Trigonal Y3Mn2Bi3O14 from first principles

The starting structure is that of Y3Mn2Sb3O14 (R-3m), with Sb replaced by Bi.

Method
VASP relaxed the atoms and the lattice in PBE+U, with PBE PAW potentials (O, Mn_pv, Y_sv, Bi), a 520 eV cutoff, Gaussian smearing of 0.05 eV, U = 3.9 eV on Mn d and 4×4×4 k-points along the computed cell's own vectors. r2SCAN was run once at that geometry, with no U, from the same starting spins. The spins are collinear and spin–orbit coupling is left out, so no moment has an orbital part. An atom's moment is the part within a sphere round it, so the atoms' moments needn't add up to the cell's. In a test, such moments on V to Ni lay typically 0.2 to 0.4 μB from measured ordered moments. In a test, a search of spin orders like the one below ended with antiparallel spins for three in four known antiferromagnets, and with parallel ones for seven in eight ferromagnets.

Computing times, on virtual CPUs of a shared server
Method | k-points | Work | Runs | Total CPU time
PBE+U (VASP) | 4×4×4 | 1 cell of 22 atoms, relaxed | 10 | 3.2 h
r2SCAN (VASP) | 4×4×4 | 1 cell of 22 atoms, fixed geometry | 1 | 39 min
A total includes any relaxation, mostly from another method's geometry, and further runs for band edges, spin states, other properties or references, whose cells and meshes can differ.

In a metal, r2SCAN tends to overstate moments. The PBE+U formation energy is against the pure elements, each relaxed by the same method but with no U on Mn. It includes the fitted corrections of Wang et al. (2021) that the Materials Project uses: −0.687 eV for each O and −1.668 eV for each Mn. In a test on known compounds, such values lay typically 0.05 eV per atom from measured enthalpies, and over 0.18 in one case of ten. It doesn't show whether the crystal is stable against other compounds.

Structure
The crystal is trigonal (R-3m). Its 22-atom cell in fractional coordinates:
a, b, c = 7.43, 7.43, 7.43 Å; α, β, γ = 62.18°, 62.18°, 62.18°
O 0.8775 0.8775 0.8775
O 0.1225 0.1225 0.1225
O 0.84 0.4114 0.84
O 0.84 0.84 0.4114
O 0.4114 0.84 0.84
O 0.16 0.5886 0.16
O 0.16 0.16 0.5886
O 0.5886 0.16 0.16
O 0.4042 0.8432 0.4042
O 0.4042 0.4042 0.8432
O 0.8432 0.4042 0.4042
O 0.5958 0.1568 0.5958
O 0.5958 0.5958 0.1568
O 0.1568 0.5958 0.5958
Mn 0 0 0
Mn 0.5 0.5 0.5
Y 0 0.5 0
Y 0 0 0.5
Y 0.5 0 0
Bi 0.5 0 0.5
Bi 0.5 0.5 0
Bi 0 0.5 0.5

Spin moments in μB, in the same order of atoms:
PBE+U: 0.00 0.00 −0.01 −0.01 −0.01 −0.01 −0.01 −0.01 0.00 0.00 0.00 0.00 0.00 0.00 4.65 −4.47 −0.01 −0.01 −0.01 −0.02 −0.02 −0.02
r2SCAN: 0.02 0.02 −0.01 −0.01 −0.01 −0.01 −0.01 −0.01 −0.01 −0.01 −0.01 −0.01 −0.01 −0.01 4.58 −4.23 0.00 0.00 0.00 −0.02 −0.02 −0.02

Results
Property | Method and value
Net spin moment of the 22-atom cell | PBE+U gives 0.03 μB, r2SCAN gives 0.16 μB
Formation energy | PBE+U gives −2.376 eV/atom
Volume | PBE+U gives 13.82 Å³ per atom

In PBE+U the state given has antiparallel spins that cancel, and no gap or one of under 0.1 eV. Its spins started with sizes of 5 μB on Mn. The crystal was first relaxed from a start with parallel spins, and one other pattern of signs was then tried at that geometry. That lay 6 meV per atom of Mn below the first state, so it was relaxed in its turn and is the one given. The first had parallel spins, with a net moment of 9.96 μB for this cell. So small a difference leaves the true order open. The relaxation kept the symmetry of the atoms and their starting spins. Any distortions of under 0.02 Å were then averaged out.